Relaxed structures: InSiTe3

Biaxial strain was applied to a sheet of InSiTe3 in its plane. Positive strain is tensile. Only the atoms relaxed in the strained cells.

A sheet of InSiTe3, relaxed in HSE06 (VASP):
10
Lattice="7.0778 0 0 -3.5389 6.1296 0 0 0 16.8467" pbc="T T F"
Te 2.396 0 6.542
Te -1.198 2.075 6.542
Te 2.341 4.054 6.542
Si 0 0 7.271
In 3.539 2.043 8.423
In 0 4.086 8.423
Si 0 0 9.576
Te 4.682 0 10.305
Te 1.198 2.075 10.305
Te -2.341 4.054 10.305

A sheet of InSiTe3, relaxed in LDA (GPAW):
10
Lattice="6.9439 0 0 -3.4719 6.0136 0 0 0 16.8467" pbc="T T F"
Te 2.387 0 6.548
Te -1.193 2.067 6.548
Te 2.279 3.947 6.548
Si 0 0 7.272
In 3.472 2.005 8.423
In 0 4.009 8.423
Si 0 0 9.575
Te 4.557 0 10.298
Te 1.193 2.067 10.298
Te -2.279 3.947 10.298

A sheet of InSiTe3, -3% biaxial strain in its plane, relaxed in HSE06 (VASP):
10
Lattice="6.8664 0 0 -3.4332 5.9465 0 0 0 16.8467" pbc="T T F"
Te 2.357 0 6.499
Te -1.179 2.042 6.499
Te 2.254 3.905 6.499
Si 0 0 7.27
In 3.433 1.982 8.423
In 0 3.964 8.423
Si 0 0 9.576
Te 4.509 0 10.348
Te 1.179 2.042 10.348
Te -2.254 3.905 10.348

A sheet of InSiTe3, -3% biaxial strain in its plane, relaxed in PBEsol (VASP):
10
Lattice="6.8171 0 0 -3.4085 5.9038 0 0 0 16.8467" pbc="T T F"
Te 2.365 0 6.484
Te -1.182 2.048 6.484
Te 2.226 3.856 6.484
Si 0 0 7.265
In 3.409 1.968 8.423
In 0 3.936 8.423
Si 0 0 9.581
Te 4.452 0 10.363
Te 1.182 2.048 10.363
Te -2.226 3.856 10.363

A sheet of InSiTe3, -3% biaxial strain in its plane, relaxed in r2SCAN (VASP):
10
Lattice="6.8981 0 0 -3.449 5.9739 0 0 0 16.8467" pbc="T T F"
Te 2.364 0 6.49
Te -1.182 2.047 6.49
Te 2.267 3.927 6.49
Si 0 0 7.267
In 3.449 1.991 8.423
In 0 3.983 8.423
Si 0 0 9.58
Te 4.534 0 10.357
Te 1.182 2.047 10.357
Te -2.267 3.927 10.357

A sheet of InSiTe3, -3% biaxial strain in its plane, relaxed in LDA (GPAW):
10
Lattice="6.736 0 0 -3.368 5.8335 0 0 0 16.8467" pbc="T T F"
Te 2.348 0 6.502
Te -1.174 2.033 6.502
Te 2.194 3.8 6.502
Si 0 0 7.271
In 3.368 1.945 8.423
In 0 3.889 8.423
Si 0 0 9.575
Te 4.388 0 10.345
Te 1.174 2.033 10.345
Te -2.194 3.8 10.345

A sheet of InSiTe3, -1.5% biaxial strain in its plane, relaxed in HSE06 (VASP):
10
Lattice="6.9726 0 0 -3.4863 6.0384 0 0 0 16.8467" pbc="T T F"
Te 2.377 0 6.52
Te -1.189 2.059 6.52
Te 2.298 3.98 6.52
Si 0 0 7.27
In 3.486 2.013 8.423
In 0 4.026 8.423
Si 0 0 9.576
Te 4.595 0 10.326
Te 1.189 2.059 10.326
Te -2.298 3.98 10.326

A sheet of InSiTe3, -1.5% biaxial strain in its plane, relaxed in PBEsol (VASP):
10
Lattice="6.9225 0 0 -3.4613 5.9951 0 0 0 16.8467" pbc="T T F"
Te 2.384 0 6.508
Te -1.192 2.065 6.508
Te 2.269 3.93 6.508
Si 0 0 7.266
In 3.461 1.998 8.423
In 0 3.997 8.423
Si 0 0 9.581
Te 4.538 0 10.339
Te 1.192 2.065 10.339
Te -2.269 3.93 10.339

A sheet of InSiTe3, -1.5% biaxial strain in its plane, relaxed in r2SCAN (VASP):
10
Lattice="7.0047 0 0 -3.5024 6.0663 0 0 0 16.8467" pbc="T T F"
Te 2.384 0 6.511
Te -1.192 2.064 6.511
Te 2.311 4.002 6.511
Si 0 0 7.267
In 3.502 2.022 8.423
In 0 4.044 8.423
Si 0 0 9.579
Te 4.621 0 10.335
Te 1.192 2.064 10.335
Te -2.311 4.002 10.335

A sheet of InSiTe3, -1.5% biaxial strain in its plane, relaxed in LDA (GPAW):
10
Lattice="6.8402 0 0 -3.4201 5.9237 0 0 0 16.8467" pbc="T T F"
Te 2.368 0 6.525
Te -1.184 2.05 6.525
Te 2.236 3.873 6.525
Si 0 0 7.272
In 3.42 1.975 8.423
In 0 3.949 8.423
Si 0 0 9.575
Te 4.473 0 10.321
Te 1.184 2.05 10.321
Te -2.236 3.873 10.321

A sheet of InSiTe3, +1.5% biaxial strain in its plane, relaxed in HSE06 (VASP):
10
Lattice="7.185 0 0 -3.5925 6.2224 0 0 0 16.8467" pbc="T T F"
Te 2.415 0 6.562
Te -1.207 2.091 6.562
Te 2.385 4.131 6.562
Si 0 0 7.272
In 3.592 2.074 8.423
In 0 4.148 8.423
Si 0 0 9.575
Te 4.77 0 10.285
Te 1.207 2.091 10.285
Te -2.385 4.131 10.285

A sheet of InSiTe3, +1.5% biaxial strain in its plane, relaxed in PBEsol (VASP):
10
Lattice="7.1333 0 0 -3.5667 6.1777 0 0 0 16.8467" pbc="T T F"
Te 2.421 0 6.551
Te -1.211 2.097 6.551
Te 2.356 4.081 6.551
Si 0 0 7.266
In 3.567 2.059 8.423
In 0 4.118 8.423
Si 0 0 9.581
Te 4.712 0 10.295
Te 1.211 2.097 10.295
Te -2.356 4.081 10.295

A sheet of InSiTe3, +1.5% biaxial strain in its plane, relaxed in r2SCAN (VASP):
10
Lattice="7.2181 0 0 -3.609 6.251 0 0 0 16.8467" pbc="T T F"
Te 2.422 0 6.551
Te -1.211 2.098 6.551
Te 2.398 4.153 6.551
Si 0 0 7.268
In 3.609 2.084 8.423
In 0 4.167 8.423
Si 0 0 9.579
Te 4.796 0 10.296
Te 1.211 2.098 10.296
Te -2.398 4.153 10.296

A sheet of InSiTe3, +1.5% biaxial strain in its plane, relaxed in LDA (GPAW):
10
Lattice="7.0485 0 0 -3.5242 6.1042 0 0 0 16.8467" pbc="T T F"
Te 2.405 0 6.57
Te -1.203 2.083 6.57
Te 2.322 4.021 6.57
Si 0 0 7.272
In 3.524 2.035 8.423
In 0 4.069 8.423
Si 0 0 9.575
Te 4.643 0 10.276
Te 1.203 2.083 10.276
Te -2.322 4.021 10.276

A sheet of InSiTe3, +3% biaxial strain in its plane, relaxed in HSE06 (VASP):
10
Lattice="7.2911 0 0 -3.6456 6.3143 0 0 0 16.8467" pbc="T T F"
Te 2.433 0 6.581
Te -1.217 2.107 6.581
Te 2.429 4.207 6.581
Si 0 0 7.272
In 3.646 2.105 8.423
In 0 4.21 8.423
Si 0 0 9.575
Te 4.858 0 10.265
Te 1.217 2.107 10.265
Te -2.429 4.207 10.265

A sheet of InSiTe3, +3% biaxial strain in its plane, relaxed in PBEsol (VASP):
10
Lattice="7.2388 0 0 -3.6194 6.269 0 0 0 16.8467" pbc="T T F"
Te 2.44 0 6.572
Te -1.22 2.113 6.572
Te 2.4 4.156 6.572
Si 0 0 7.266
In 3.619 2.09 8.423
In 0 4.179 8.423
Si 0 0 9.58
Te 4.799 0 10.275
Te 1.22 2.113 10.275
Te -2.4 4.156 10.275

A sheet of InSiTe3, +3% biaxial strain in its plane, relaxed in r2SCAN (VASP):
10
Lattice="7.3248 0 0 -3.6624 6.3434 0 0 0 16.8467" pbc="T T F"
Te 2.441 0 6.569
Te -1.221 2.114 6.569
Te 2.442 4.229 6.569
Si 0 0 7.268
In 3.662 2.114 8.423
In 0 4.229 8.423
Si 0 0 9.579
Te 4.884 0 10.278
Te 1.221 2.114 10.278
Te -2.442 4.229 10.278

A sheet of InSiTe3, +3% biaxial strain in its plane, relaxed in LDA (GPAW):
10
Lattice="7.1526 0 0 -3.5763 6.1944 0 0 0 16.8467" pbc="T T F"
Te 2.424 0 6.591
Te -1.212 2.099 6.591
Te 2.364 4.095 6.591
Si 0 0 7.272
In 3.576 2.065 8.423
In 0 4.13 8.423
Si 0 0 9.574
Te 4.729 0 10.255
Te 1.212 2.099 10.255
Te -2.364 4.095 10.255
